Relaxed structures: KNbO3

In KNbO3, one O atom in 24 (5-fold site) was replaced by N, F or Cl. All runs used one cell of 40 atoms, in which the atoms and the lattice relaxed.

KNbO3 (Amm2), relaxed in HSEsol:
{"group": "Amm2", "cell": {"a": 3.931, "b": 5.645, "c": 5.667}, "sites": [["K", "2a", 0, 0, 0.0045], ["Nb", "2b", 0.5, 0, 0.5179], ["O", "2a", 0, 0, 0.4833], ["O", "4e", 0.5, 0.2471, 0.7356]]}

N substituting for O (5-fold site) in KNbO3 (Amm2), 1 in 24, spin-polarized, relaxed in r2SCAN:
{"group": "Fmm2", "cell": {"a": 11.45, "b": 15.95, "c": 11.473}, "sites": [["K", "4a", 0, 0, 0.4984], ["K", "4a", 0, 0, 0.998], ["K", "8b", 0.25, 0.25, 0.2477], ["K", "8c", 0, 0.2499, 0.497], ["K", "8d", 0.2477, 0, 0.7474], ["N", "4a", 0, 0, 0.2567], ["Nb", "8c", 0, 0.1244, 0.74], ["Nb", "8c", 0, 0.1276, 0.2398], ["Nb", "16e", 0.2498, 0.125, 0.4901], ["O", "4a", 0, 0, 0.7591], ["O", "8b", 0.25, 0.25, 0.0077], ["O", "8c", 0, 0.2473, 0.7603], ["O", "8d", 0.2499, 0, 0.5084], ["O", "16e", 0.1232, 0.1246, 0.6323], ["O", "16e", 0.1243, 0.1262, 0.1333], ["O", "16e", 0.1271, 0.1243, 0.883], ["O", "16e", 0.1271, 0.1255, 0.382]]}

N substituting for O (5-fold site) in KNbO3 (Amm2), 1 in 24, spin-polarized, relaxed in PBEsol:
{"group": "Fmm2", "cell": {"a": 11.389, "b": 15.92, "c": 11.395}, "sites": [["K", "4a", 0, 0, 0.4988], ["K", "4a", 0, 0, 0.998], ["K", "8b", 0.25, 0.25, 0.2481], ["K", "8c", 0, 0.25, 0.4975], ["K", "8d", 0.247, 0, 0.7479], ["N", "4a", 0, 0, 0.2564], ["Nb", "8c", 0, 0.1248, 0.7413], ["Nb", "8c", 0, 0.1262, 0.2416], ["Nb", "16e", 0.25, 0.1249, 0.4917], ["O", "4a", 0, 0, 0.7586], ["O", "8b", 0.25, 0.25, 0.0072], ["O", "8c", 0, 0.2474, 0.7597], ["O", "8d", 0.2499, 0, 0.5078], ["O", "16e", 0.124, 0.1246, 0.6315], ["O", "16e", 0.1251, 0.1258, 0.1324], ["O", "16e", 0.1263, 0.1253, 0.3814], ["O", "16e", 0.1264, 0.1244, 0.8824]]}

N substituting for O (5-fold site) in KNbO3 (Amm2), 1 in 24, spin-polarized, relaxed in r2SCAN+D3(BJ)-ATM:
{"group": "Fmm2", "cell": {"a": 11.411, "b": 15.935, "c": 11.428}, "sites": [["K", "4a", 0, 0, 0.4988], ["K", "4a", 0, 0, 0.9982], ["K", "8b", 0.25, 0.25, 0.248], ["K", "8c", 0, 0.2499, 0.4974], ["K", "8d", 0.2478, 0, 0.7478], ["N", "4a", 0, 0, 0.2565], ["Nb", "8c", 0, 0.1245, 0.7406], ["Nb", "8c", 0, 0.1275, 0.2403], ["Nb", "16e", 0.2498, 0.125, 0.4907], ["O", "4a", 0, 0, 0.7588], ["O", "8b", 0.25, 0.25, 0.0074], ["O", "8c", 0, 0.2474, 0.76], ["O", "8d", 0.2499, 0, 0.5081], ["O", "16e", 0.1235, 0.1246, 0.632], ["O", "16e", 0.1246, 0.1262, 0.1329], ["O", "16e", 0.1266, 0.1243, 0.8827], ["O", "16e", 0.1268, 0.1255, 0.3817]]}

N substituting for O (5-fold site) in KNbO3 (Amm2), 1 in 24, spin-polarized, relaxed in HSE06:
{"group": "Fmm2", "cell": {"a": 11.458, "b": 15.874, "c": 11.497}, "sites": [["K", "4a", 0, 0, 0.4973], ["K", "4a", 0, 0, 0.998], ["K", "8b", 0.25, 0.25, 0.247], ["K", "8c", 0, 0.2498, 0.4962], ["K", "8d", 0.248, 0, 0.7467], ["N", "4a", 0, 0, 0.2575], ["Nb", "8c", 0, 0.1242, 0.7387], ["Nb", "8c", 0, 0.1282, 0.2382], ["Nb", "16e", 0.2497, 0.125, 0.4887], ["O", "4a", 0, 0, 0.7599], ["O", "8b", 0.25, 0.25, 0.0085], ["O", "8c", 0, 0.2472, 0.761], ["O", "8d", 0.2498, 0, 0.509], ["O", "16e", 0.1221, 0.1245, 0.6331], ["O", "16e", 0.1231, 0.1264, 0.134], ["O", "16e", 0.1281, 0.1243, 0.8837], ["O", "16e", 0.1282, 0.1257, 0.3827]]}

N substituting for O (5-fold site) in KNbO3 (Amm2), 1 in 24, spin-polarized, relaxed in HSEsol:
{"group": "Fmm2", "cell": {"a": 11.31, "b": 15.818, "c": 11.325}, "sites": [["K", "4a", 0, 0, 0.4983], ["K", "4a", 0, 0, 0.9986], ["K", "8b", 0.25, 0.25, 0.2479], ["K", "8c", 0, 0.2499, 0.4973], ["K", "8d", 0.248, 0, 0.7477], ["N", "4a", 0, 0, 0.2568], ["Nb", "8c", 0, 0.1242, 0.741], ["Nb", "8c", 0, 0.1281, 0.2404], ["Nb", "16e", 0.2497, 0.125, 0.4909], ["O", "4a", 0, 0, 0.7589], ["O", "8b", 0.25, 0.25, 0.0075], ["O", "8c", 0, 0.2472, 0.76], ["O", "8d", 0.2499, 0, 0.508], ["O", "16e", 0.1235, 0.1245, 0.632], ["O", "16e", 0.1245, 0.1263, 0.1329], ["O", "16e", 0.1267, 0.1243, 0.8826], ["O", "16e", 0.1268, 0.1257, 0.3816]]}

F substituting for O (5-fold site) in KNbO3 (Amm2), 1 in 24, relaxed in r2SCAN:
40
Lattice="-0.0002 5.6307 -5.6308 -0.0002 -5.6307 -5.6308 -8.1551 5.6307 -0.0003" pbc="T T T"
O -2.057 1.407 -9.87
O -6.144 4.229 -9.871
Nb -1.984 0.003 -8.465
O -0.026 0.003 -8.466
K -4.064 2.817 -8.466
Nb -6.215 5.633 -8.466
O -2.056 -1.401 -7.062
O -6.148 1.4 -7.069
O -2.056 1.407 -7.062
O -6.144 4.229 -7.062
O -2.056 4.236 -7.068
O -6.144 7.038 -7.062
Nb -1.93 -2.814 -5.651
O -0.049 -2.813 -5.651
K -4.064 0.003 -5.652
Nb -6.016 2.818 -5.651
O -4.132 2.818 -5.651
Nb -1.93 2.819 -5.651
O -0.049 2.818 -5.651
Nb -6.016 8.449 -5.651
O -4.132 8.449 -5.651
K -8.141 5.633 -5.607
K -4.064 5.633 -5.65
O -2.056 -1.395 -4.234
O -6.144 1.407 -4.24
O -2.056 1.401 -4.234
O -6.147 4.236 -4.233
O -2.056 4.229 -4.24
O -6.147 7.03 -4.233
O -4.111 0.003 -2.836
Nb -2.249 0.003 -2.836
F -0.021 0.003 -2.836
K -4.064 2.819 -2.835
K -8.141 2.862 -2.836
Nb -5.952 5.633 -2.836
O -4.092 5.633 -2.836
K -8.141 8.405 -2.836
O -2.056 1.401 -1.437
O -6.147 4.237 -1.439
K -8.141 5.633 -0.064

F substituting for O (5-fold site) in KNbO3 (Amm2), 1 in 24, relaxed in PBEsol:
40
Lattice="0 5.6197 -5.6197 0 -5.6197 -5.6197 -8.1039 5.6197 0" pbc="T T T"
O -2.043 1.405 -9.851
O -6.103 4.22 -9.851
Nb -1.979 0.003 -8.448
O -0.024 0.003 -8.449
K -4.041 2.812 -8.45
Nb -6.167 5.622 -8.449
O -4.087 5.622 -8.45
O -6.108 1.397 -7.055
O -2.039 4.227 -7.054
O -2.043 -1.399 -7.048
O -2.043 1.404 -7.048
O -6.102 4.22 -7.048
O -6.102 7.024 -7.048
Nb -1.935 -2.809 -5.64
O -0.036 -2.807 -5.64
K -4.042 0.003 -5.641
Nb -5.995 2.812 -5.64
O -4.093 2.813 -5.64
Nb -1.935 2.814 -5.64
O -0.036 2.813 -5.64
K -8.093 5.622 -5.605
K -4.041 5.622 -5.639
Nb -5.995 8.433 -5.64
O -4.093 8.432 -5.64
O -2.039 -1.392 -4.225
O -6.102 1.405 -4.232
O -2.039 1.398 -4.225
O -6.108 4.228 -4.224
O -2.043 4.221 -4.232
O -6.108 7.017 -4.224
Nb -2.224 0.003 -2.831
F -0.019 0.003 -2.83
K -8.093 2.848 -2.83
K -4.041 2.813 -2.83
Nb -5.923 5.622 -2.831
O -4.06 5.622 -2.83
K -8.093 8.397 -2.83
O -2.039 1.398 -1.435
O -6.108 4.228 -1.435
K -8.093 5.622 -0.055

F substituting for O (5-fold site) in KNbO3 (Amm2), 1 in 24, relaxed in r2SCAN+D3(BJ)-ATM:
40
Lattice="0.0001 5.6223 -5.6222 0.0001 -5.6223 -5.6222 -8.126 5.6223 0.0001" pbc="T T T"
O -2.049 1.405 -9.856
O -6.12 4.222 -9.856
Nb -1.98 0.003 -8.452
O -0.025 0.003 -8.453
K -4.051 2.813 -8.453
Nb -6.188 5.625 -8.453
O -2.049 -1.399 -7.051
O -6.126 1.398 -7.058
O -2.049 1.405 -7.051
O -6.12 4.222 -7.051
O -2.045 4.229 -7.057
O -6.12 7.027 -7.051
Nb -1.93 -2.809 -5.642
O -0.043 -2.808 -5.642
K -4.051 0.003 -5.643
Nb -6.001 2.814 -5.642
O -4.111 2.814 -5.642
Nb -1.93 2.815 -5.642
O -0.043 2.814 -5.642
K -8.114 5.625 -5.601
K -4.051 5.625 -5.641
Nb -6.001 8.436 -5.642
O -4.111 8.436 -5.642
O -2.045 -1.393 -4.227
O -6.12 1.405 -4.234
O -2.045 1.398 -4.227
O -6.126 4.23 -4.226
O -2.049 4.223 -4.233
O -6.126 7.02 -4.226
O -4.096 0.003 -2.831
Nb -2.235 0.003 -2.832
F -0.02 0.003 -2.83
K -4.051 2.815 -2.831
K -8.114 2.855 -2.831
Nb -5.934 5.625 -2.831
O -4.075 5.625 -2.831
K -8.114 8.395 -2.831
O -2.045 1.399 -1.435
O -6.126 4.23 -1.436
K -8.114 5.625 -0.061

F substituting for O (5-fold site) in KNbO3 (Amm2), 1 in 24, relaxed in HSE06:
40
Lattice="-0.0002 5.6086 -5.6083 -0.0002 -5.6086 -5.6083 -8.155 5.6086 -0.0003" pbc="T T T"
O -2.047 1.401 -9.831
O -6.143 4.212 -9.831
Nb -1.982 0.003 -8.428
O -0.026 0.003 -8.431
K -4.064 2.807 -8.433
Nb -6.227 5.611 -8.432
O -2.049 -1.395 -7.034
O -6.139 1.394 -7.041
O -2.049 1.4 -7.034
O -6.144 4.212 -7.033
O -2.063 4.218 -7.038
O -6.144 7.01 -7.033
Nb -1.925 -2.808 -5.63
O -0.062 -2.802 -5.628
K -4.064 0.003 -5.629
Nb -6.01 2.806 -5.631
O -4.145 2.808 -5.628
Nb -1.925 2.813 -5.63
O -0.062 2.807 -5.628
K -8.142 5.611 -5.582
K -4.063 5.611 -5.629
Nb -6.01 8.417 -5.631
O -4.145 8.415 -5.628
O -2.065 -1.39 -4.216
O -6.143 1.402 -4.223
O -2.065 1.396 -4.216
O -6.139 4.221 -4.214
O -2.047 4.213 -4.222
O -6.139 7.002 -4.214
O -4.106 0.003 -2.822
Nb -2.261 0.003 -2.83
F -0.018 0.003 -2.824
K -4.064 2.807 -2.825
K -8.141 2.853 -2.825
Nb -5.944 5.611 -2.828
O -4.095 5.611 -2.825
K -8.141 8.37 -2.825
O -2.063 1.397 -1.429
O -6.139 4.22 -1.432
K -8.139 5.611 -0.066

Cl substituting for O (5-fold site) in KNbO3 (Amm2), 1 in 24, relaxed in r2SCAN:
40
Lattice="-0.0001 5.6181 -5.6176 -0.0001 -5.6181 -5.6176 -8.4741 5.6181 -0.0002" pbc="T T T"
O -2.111 1.4 -9.853
O -6.412 4.214 -9.861
O -4.14 0.002 -8.457
Nb -2.012 0.002 -8.457
O -0.021 0.002 -8.459
K -4.199 2.795 -8.456
K -8.429 2.863 -8.455
Nb -6.495 5.62 -8.457
O -4.392 5.62 -8.459
O -2.11 -1.396 -7.058
O -6.261 1.396 -7.063
O -2.11 1.4 -7.058
O -6.412 4.215 -7.051
O -2.282 4.217 -7.053
O -6.412 7.025 -7.051
K -4.199 0.002 -5.663
K -8.428 5.62 -5.698
Nb -1.977 -2.804 -5.646
O -0.126 -2.807 -5.647
K -8.43 0.002 -5.598
Nb -6.165 2.812 -5.647
O -4.328 2.811 -5.647
Nb -1.977 2.808 -5.646
O -0.126 2.811 -5.647
K -4.199 5.62 -5.63
Nb -6.165 8.428 -5.647
O -4.328 8.429 -5.647
O -2.279 -1.402 -4.242
O -6.412 1.408 -4.244
O -2.279 1.406 -4.242
O -6.262 4.226 -4.232
O -2.11 4.222 -4.236
O -6.262 7.014 -4.232
Nb -2.533 0.002 -2.835
Cl -0.035 0.002 -2.836
K -8.429 2.759 -2.838
K -4.199 2.827 -2.838
Nb -5.996 5.62 -2.837
O -2.282 1.405 -1.435
O -6.261 4.227 -1.445

Cl substituting for O (5-fold site) in KNbO3 (Amm2), 1 in 24, relaxed in PBEsol:
40
Lattice="0.0002 5.6053 -5.6053 0.0002 -5.6053 -5.6053 -8.4124 5.6053 0.0003" pbc="T T T"
O -2.094 1.398 -9.833
O -6.367 4.205 -9.839
O -4.102 0.002 -8.437
Nb -2.006 0.002 -8.439
O -0.021 0.002 -8.437
K -4.17 2.789 -8.437
K -8.37 2.856 -8.437
Nb -6.446 5.607 -8.438
O -4.366 5.607 -8.437
O -2.094 -1.394 -7.041
O -6.218 1.393 -7.046
O -2.094 1.398 -7.041
O -6.368 4.205 -7.034
O -2.258 4.208 -7.037
O -6.368 7.01 -7.034
K -8.37 5.607 -5.686
Nb -1.969 -2.798 -5.635
O -0.107 -2.8 -5.634
K -8.371 0.002 -5.584
K -4.17 0.002 -5.649
Nb -6.132 2.805 -5.635
O -4.284 2.805 -5.635
Nb -1.969 2.803 -5.635
O -0.107 2.804 -5.634
K -4.171 5.607 -5.619
Nb -6.132 8.41 -5.635
O -4.284 8.41 -5.635
O -2.258 -1.398 -4.231
O -6.368 1.404 -4.234
O -2.258 1.402 -4.231
O -6.217 4.217 -4.222
O -2.094 4.212 -4.227
O -6.217 6.998 -4.222
Nb -2.506 0.002 -2.83
Cl -0.033 0.002 -2.833
K -8.37 2.754 -2.832
K -4.17 2.82 -2.832
Nb -5.961 5.607 -2.832
O -2.258 1.402 -1.432
O -6.218 4.217 -1.441

Cl substituting for O (5-fold site) in KNbO3 (Amm2), 1 in 24, relaxed in r2SCAN+D3(BJ)-ATM:
40
Lattice="0.0003 5.6091 -5.6092 0.0003 -5.6091 -5.6092 -8.4379 5.6091 0.0004" pbc="T T T"
O -2.101 1.399 -9.839
O -6.384 4.208 -9.846
O -4.119 0.002 -8.443
Nb -2.006 0.002 -8.443
O -0.021 0.002 -8.443
K -4.183 2.792 -8.443
K -8.395 2.858 -8.443
Nb -6.465 5.611 -8.443
O -4.375 5.611 -8.442
O -6.237 1.394 -7.051
O -2.101 -1.394 -7.047
O -2.101 1.398 -7.047
O -6.384 4.208 -7.039
O -2.266 4.21 -7.042
O -6.384 7.015 -7.039
K -4.183 0.002 -5.653
K -8.395 5.611 -5.689
Nb -1.97 -2.801 -5.639
O -0.115 -2.802 -5.638
K -8.395 0.002 -5.587
Nb -6.144 2.806 -5.639
O -4.303 2.806 -5.638
Nb -1.97 2.806 -5.639
O -0.115 2.806 -5.638
K -4.183 5.611 -5.624
Nb -6.144 8.416 -5.639
O -4.303 8.416 -5.638
O -2.267 -1.398 -4.235
O -6.385 1.405 -4.237
O -2.267 1.402 -4.235
O -6.237 4.22 -4.225
O -2.101 4.215 -4.23
O -6.237 7.003 -4.225
Nb -2.517 0.002 -2.834
Cl -0.034 0.002 -2.833
K -8.395 2.755 -2.834
K -4.183 2.822 -2.834
Nb -5.974 5.611 -2.834
O -2.267 1.403 -1.433
O -6.237 4.219 -1.442

Cl substituting for O (5-fold site) in KNbO3 (Amm2), 1 in 24, relaxed in HSE06:
40
Lattice="0.0002 5.5933 -5.5936 0.0002 -5.5933 -5.5936 -8.5101 5.5933 0.0003" pbc="T T T"
O -2.118 1.389 -9.806
O -6.438 4.198 -9.817
O -4.168 0.002 -8.418
Nb -2.009 0.002 -8.424
O -0.016 0.002 -8.419
K -8.457 2.846 -8.419
K -4.211 2.779 -8.42
Nb -6.527 5.595 -8.422
O -4.401 5.595 -8.42
O -2.118 -1.387 -7.03
O -6.287 1.39 -7.031
O -2.118 1.391 -7.03
O -6.437 4.197 -7.021
O -2.297 4.198 -7.021
O -6.437 6.994 -7.021
K -8.457 5.595 -5.671
Nb -1.979 -2.792 -5.624
O -0.158 -2.795 -5.622
K -8.457 0.002 -5.577
K -4.21 0.002 -5.642
Nb -6.171 2.8 -5.625
O -4.362 2.8 -5.621
Nb -1.979 2.797 -5.624
O -0.158 2.799 -5.622
K -4.211 5.595 -5.603
Nb -6.171 8.39 -5.625
O -4.362 8.391 -5.621
O -2.297 -1.397 -4.223
O -6.438 1.4 -4.223
O -2.297 1.401 -4.223
O -6.286 4.208 -4.213
O -2.118 4.209 -4.213
O -6.286 6.982 -4.213
Nb -2.554 0.002 -2.824
Cl -0.038 0.002 -2.827
K -8.457 2.751 -2.826
K -4.211 2.818 -2.826
Nb -6.011 5.595 -2.827
O -2.297 1.4 -1.427
O -6.287 4.207 -1.437
